Relaxed structures: W

One point defect at a time was put into pure W: W vacancy; H interstitial; N interstitial. The perfect cell has 32 atoms. Its lattice was held, and the atoms relaxed.

A neutral N interstitial in W (Im-3m), 32-atom cell, relaxed in PBE (VASP):
{"group": "I4/mmm", "cell": {"a": 9.007, "c": 12.738}, "sites": [["N", "2a", 0, 0, 0], ["W", "4e", 0, 0, 0.1518], ["W", "4e", 0, 0, 0.3803], ["W", "8g", 0, 0.5, 0.1234], ["W", "8i", 0, 0.2457, 0], ["W", "8j", 0, 0.2517, 0.5], ["W", "16m", 0.2494, 0.2494, 0.1254], ["W", "16n", 0, 0.2535, 0.2529]]}
